Crystal record: Li5Cl4Br (Immm)

The starting structure is that of LiCl (Fm-3m), with 1/5 of the Cl replaced by Br in one ordered arrangement.

PBEsol: plane-wave DFT (VASP), gave the structure
HSE06@PBE: hybrid DFT (GPAW), at the PBEsol geometry
MACE-MPA-0: machine-learned potential, relaxed for itself
SCAN: meta-GGA DFT (GPAW), at the PBEsol geometry

Computing times, on virtual CPUs of a shared server
Method | k-points | One run
PBEsol (VASP) | 7×7×7 | not given
SCAN (GPAW) | 7×7×7 | 22 min on 2 CPUs
HSE06@PBE (GPAW) | 4×4×4 | 12 min on 2 CPUs
MACE-MPA-0 | n/a | under 1 s on 1 CPU
One run is the wall time to compute the 10-atom cell from scratch, at fixed geometry with those k-points, plus any analysis of its bands, orbitals and charges, which differs between methods.

The formation energy's elemental references include the Br2 molecule.

data_Li5Cl4Br
_symmetry_space_group_name_H-M 'Immm'
_symmetry_Int_Tables_number 71
_cell_length_a 3.628
_cell_length_b 5.144
_cell_length_c 18.161
_cell_angle_alpha 90
_cell_angle_beta 90
_cell_angle_gamma 90
loop_
_atom_site_label
_atom_site_fract_x
_atom_site_fract_y
_atom_site_fract_z
Li1 0 0 0.1073
Li2 0 0 0.3015
Li3 0 0 0.5
Cl1 0 0.5 0.1022
Cl2 0.5 0 0.2021
Br1 0.5 0 0

Property | Method and value
Band gap (eV) | PBEsol gives 5.51, HSE06@PBE gives 6.86, SCAN gives 6.57
Formation energy (eV/atom) | PBEsol gives −1.830, MACE-MPA-0 gives −1.856
Volume per atom (Å³) | PBEsol gives 16.95, MACE-MPA-0 gives 18.06
Bulk modulus (GPa) | PBEsol gives 34, MACE-MPA-0 gives 35
Harmonic-mean electron mass (m_e) | PBEsol gives 0.432
Shear modulus (GPa) | PBEsol gives 22, MACE-MPA-0 gives 20
Highest TO phonon at Γ (cm⁻¹) | PBEsol gives 376, MACE-MPA-0 gives 380

In PBEsol the gap is direct; the valence edge is mainly Br p; the conduction edge is mainly Cl s and Li s.

At 0 K, PBEsol finds no imaginary vibration at the zone centre.